Computed properties of Ru3Ir2Ag (P3m1)

The starting structure is that of Ir (Fm-3m), with 1/2 of the Ir replaced by Ru and 1/6 of the Ir replaced by Ag in one ordered arrangement.

Our DFT code relaxed the cell in r2SCAN, with our DFT code's soft PAW datasets, plane waves to 500 eV, Gaussian smearing of 0.1 eV. A copy was also relaxed with PBEsol (our DFT code).

Computing times, on virtual CPUs of a shared AMD EPYC server
Method | k-points | One run
r2SCAN (our DFT code) | 15×15×3 | 73 s on 1 CPU
PBEsol (our DFT code) | 15×15×3 | 55 s on 1 CPU
r2SCAN+rVV10 (our DFT code) | 15×15×3 | 43 s on 1 CPU
MGGAC (VASP) | 15×15×3 | not given
HSE06 (our DFT code) | 12×12×3 | 73 s on 6 CPUs
PBEsol+DMFT (w2dynamics) | 20×20×4 | not given
One run is the wall time to compute the 6-atom cell from scratch, at fixed geometry with those k-points, plus any analysis of its bands, orbitals and charges, which differs between methods. DMFT's k-points and times are for primitive cells, which can have fewer atoms, and one run covers its bands and all the iterations of its loop.

The plasma energy is the unscreened one, from the bands' slopes on the Fermi surface, which was sampled on a fine grid of its own, and not on the k-mesh. It is not the plasmon's energy, which is shifted by transitions between bands. Among metals that have been measured, Drude fits to optical data mostly come within 10% of such values for simple and noble metals. They are up to about 40% lower for transition metals and their compounds, and lower still for strongly correlated ones. The mean over directions is a root mean square, and can be far from the value in any one direction: here the values in the basal plane and along c differ by a factor of up to 1.7. Spin-orbit coupling can matter with Ir: in tests on metals with 5d elements, it lowered the plasma energy by 5% typically and 17% at most. The resistivity is only the part that phonons cause in a perfect, ordered crystal, by the Boltzmann equation with harmonic phonons and no thermal expansion. In tests, half of 74 compounds measured 1.1 to 2 times r2SCAN's value, or 1.2 to 2.1 times PBEsol's, in part from their defects. A quarter measured more, carbides often several times as much, and a few about a third less than was computed. Spin-orbit coupling is left out, and can matter with Ir: in tests with Ta, W, Re, Ir and Pt, leaving it out put the resistivity 4 to 36% low. The mean over directions is the inverse of the mean conductivity, and is near a polycrystal's value.

{"space_group": "P3m1 (No. 156)", "abc_angstrom": [2.706, 2.706, 13.539], "angles": [90, 90, 120], "sites": [["Ru", "1a", 0, 0, 0.9974], ["Ru", "1c", 0.6667, 0.3333, 0.3208], ["Ru", "1c", 0.6667, 0.3333, 0.839], ["Ag", "1a", 0, 0, 0.4991], ["Ir", "1b", 0.3333, 0.6667, 0.1637], ["Ir", "1b", 0.3333, 0.6667, 0.6799]]}

Property | Method and value
Formation energy (eV/atom) | r2SCAN gives 0.150, PBEsol gives 0.144
Volume per atom (Å³) | r2SCAN gives 14.31, PBEsol gives 14.08
Resistivity from phonons at 300 K (mean over directions), in μΩ cm | r2SCAN gives 15.9, PBEsol gives 13.7
Drude plasma energy (mean over directions), in eV | r2SCAN gives 7.17, PBEsol gives 7.13

It has no band gap in r2SCAN, and the states at the Fermi level are mainly Ru d and Ir d. It has none in HSE06 either. Dynamical mean-field theory (PBEsol+DMFT in w2dynamics; U = 4.7 eV and J = 0.62 eV on Ru d) describes the paramagnet at 600 K. Such results depend on U and J. The paramagnet is a Fermi liquid. It has a mass enhancement of 1.2 and no large unscreened d moment.

At 0 K, r2SCAN finds no imaginary vibration in a supercell of 300 atoms. In r2SCAN it is unstable against its elements.